Relaxed structures: As2P5I3

Hydrostatic pressure was applied to As2P5I3. The atoms and the lattice relaxed at each pressure.

As2P5I3 (Cm), at 2 GPa, relaxed in PBE+D3(BJ) (VASP):
{"group": "Cm", "cell": {"a": 13.945, "b": 3.412, "c": 10.583, "beta": 112.05}, "sites": [["As", "2a", 0.187, 0, 0.1364], ["As", "2a", 0.2421, 0.5, 0.8846], ["I", "2a", 0.1328, 0, 0.6739], ["I", "2a", 0.3918, 0, 0.0733], ["I", "2a", 0.3985, 0.5, 0.7405], ["P", "2a", 0.0984, 0, 0.294], ["P", "2a", 0.1048, 0.5, 0.981], ["P", "2a", 0.1923, 0.5, 0.4192], ["P", "2a", 0.327, 0.5, 0.3497], ["P", "2a", 0.4253, 0, 0.4473]]}

As2P5I3 (Cm), at 4 GPa, relaxed in PBE+D3(BJ) (VASP):
{"group": "Cm", "cell": {"a": 13.524, "b": 3.421, "c": 10.301, "beta": 112.94}, "sites": [["As", "2a", 0.182, 0, 0.1344], ["As", "2a", 0.2421, 0.5, 0.8843], ["I", "2a", 0.1348, 0, 0.665], ["I", "2a", 0.3965, 0, 0.08], ["I", "2a", 0.4032, 0.5, 0.7397], ["P", "2a", 0.0939, 0, 0.2973], ["P", "2a", 0.0965, 0.5, 0.9731], ["P", "2a", 0.1951, 0.5, 0.4236], ["P", "2a", 0.3287, 0.5, 0.3455], ["P", "2a", 0.4272, 0, 0.4571]]}

As2P5I3 (Cm), at 6 GPa, relaxed in PBE+D3(BJ) (VASP):
{"group": "Cm", "cell": {"a": 13.29, "b": 3.406, "c": 10.134, "beta": 113.09}, "sites": [["As", "2a", 0.1801, 0, 0.134], ["As", "2a", 0.2417, 0.5, 0.8844], ["I", "2a", 0.1351, 0, 0.6614], ["I", "2a", 0.3988, 0, 0.083], ["I", "2a", 0.4041, 0.5, 0.7383], ["P", "2a", 0.092, 0, 0.3003], ["P", "2a", 0.0925, 0.5, 0.9698], ["P", "2a", 0.197, 0.5, 0.4264], ["P", "2a", 0.3297, 0.5, 0.3427], ["P", "2a", 0.4289, 0, 0.4596]]}

As2P5I3 (Cm), at 8 GPa, relaxed in PBE+D3(BJ) (VASP):
{"group": "Cm", "cell": {"a": 13.113, "b": 3.387, "c": 10.009, "beta": 113.08}, "sites": [["As", "2a", 0.1792, 0, 0.134], ["As", "2a", 0.2415, 0.5, 0.8846], ["I", "2a", 0.135, 0, 0.6594], ["I", "2a", 0.4006, 0, 0.0852], ["I", "2a", 0.4042, 0.5, 0.737], ["P", "2a", 0.0897, 0.5, 0.9678], ["P", "2a", 0.0906, 0, 0.3025], ["P", "2a", 0.1984, 0.5, 0.4286], ["P", "2a", 0.3303, 0.5, 0.3405], ["P", "2a", 0.4306, 0, 0.4603]]}
